Relaxed structures: TiTa3Co8

In TiTa3Co8, one Ta atom in 6 (next to 12 Co and 4 Ta) was replaced by V, Nb or W. All runs used one cell of 24 atoms, in which the atoms and the lattice relaxed.

TiTa3Co8 (P-4m2), spin-polarized, relaxed in r2SCAN:
{"group": "P-4m2", "cell": {"a": 4.763, "c": 6.726}, "sites": [["Co", "4j", 0, 0.2511, 0.377], ["Co", "4k", 0.2516, 0.5, 0.1273], ["Ta", "1a", 0, 0, 0], ["Ta", "2g", 0, 0.5, 0.7518], ["Ti", "1c", 0.5, 0.5, 0.5]]}

V substituting for Ta (next to 12 Co and 4 Ta) in TiTa3Co8 (P-4m2), 1 in 6, spin-polarized, relaxed in r2SCAN:
{"group": "I-42m", "cell": {"a": 6.717, "c": 13.387}, "sites": [["Co", "8i", 0.1249, 0.1249, 0.3125], ["Co", "8i", 0.1262, 0.1262, 0.8109], ["Co", "16j", 0.1242, 0.3751, 0.9365], ["Ta", "2b", 0, 0, 0.5], ["Ta", "8i", 0.2424, 0.2424, 0.1209], ["Ti", "4d", 0, 0.5, 0.25], ["V", "2a", 0, 0, 0]]}

V substituting for Ta (next to 12 Co and 4 Ta) in TiTa3Co8 (P-4m2), 1 in 6, spin-polarized, relaxed in PBEsol:
{"group": "I-42m", "cell": {"a": 6.595, "c": 13.193}, "sites": [["Co", "8i", 0.1246, 0.1246, 0.3132], ["Co", "8i", 0.1255, 0.1255, 0.8123], ["Co", "16j", 0.1247, 0.3733, 0.9376], ["Ta", "2b", 0, 0, 0.5], ["Ta", "8i", 0.2422, 0.2422, 0.1239], ["Ti", "4d", 0, 0.5, 0.25], ["V", "2a", 0, 0, 0]]}

Nb substituting for Ta (next to 12 Co and 4 Ta) in TiTa3Co8 (P-4m2), 1 in 6, spin-polarized, relaxed in r2SCAN:
{"group": "I-42m", "cell": {"a": 6.741, "c": 13.452}, "sites": [["Co", "8i", 0.1253, 0.1253, 0.3117], ["Co", "8i", 0.1262, 0.1262, 0.8108], ["Co", "16j", 0.1234, 0.3754, 0.4361], ["Nb", "2a", 0, 0, 0], ["Ta", "2b", 0, 0, 0.5], ["Ta", "8i", 0.2487, 0.2487, 0.1236], ["Ti", "4d", 0, 0.5, 0.25]]}

Nb substituting for Ta (next to 12 Co and 4 Ta) in TiTa3Co8 (P-4m2), 1 in 6, spin-polarized, relaxed in PBEsol:
{"group": "I-42m", "cell": {"a": 6.621, "c": 13.247}, "sites": [["Co", "8i", 0.1252, 0.1252, 0.3128], ["Co", "8i", 0.1258, 0.1258, 0.812], ["Co", "16j", 0.1243, 0.3746, 0.4373], ["Nb", "2a", 0, 0, 0], ["Ta", "2b", 0, 0, 0.5], ["Ta", "8i", 0.2487, 0.2487, 0.1274], ["Ti", "4d", 0, 0.5, 0.25]]}

W substituting for Ta (next to 12 Co and 4 Ta) in TiTa3Co8 (P-4m2), 1 in 6, spin-polarized, relaxed in r2SCAN:
{"group": "I-42m", "cell": {"a": 6.729, "c": 13.419}, "sites": [["Co", "8i", 0.1254, 0.1254, 0.811], ["Co", "8i", 0.1258, 0.1258, 0.3124], ["Co", "16j", 0.1239, 0.3753, 0.9366], ["Ta", "2b", 0, 0, 0.5], ["Ta", "8i", 0.2446, 0.2446, 0.1216], ["Ti", "4d", 0, 0.5, 0.25], ["W", "2a", 0, 0, 0]]}

W substituting for Ta (next to 12 Co and 4 Ta) in TiTa3Co8 (P-4m2), 1 in 6, spin-polarized, relaxed in PBEsol:
{"group": "I-42m", "cell": {"a": 6.607, "c": 13.224}, "sites": [["Co", "8i", 0.1248, 0.1248, 0.3128], ["Co", "8i", 0.1253, 0.1253, 0.8126], ["Co", "16j", 0.1249, 0.374, 0.9375], ["Ta", "2b", 0, 0, 0.5], ["Ta", "8i", 0.2456, 0.2456, 0.1255], ["Ti", "4d", 0, 0.5, 0.25], ["W", "2a", 0, 0, 0]]}
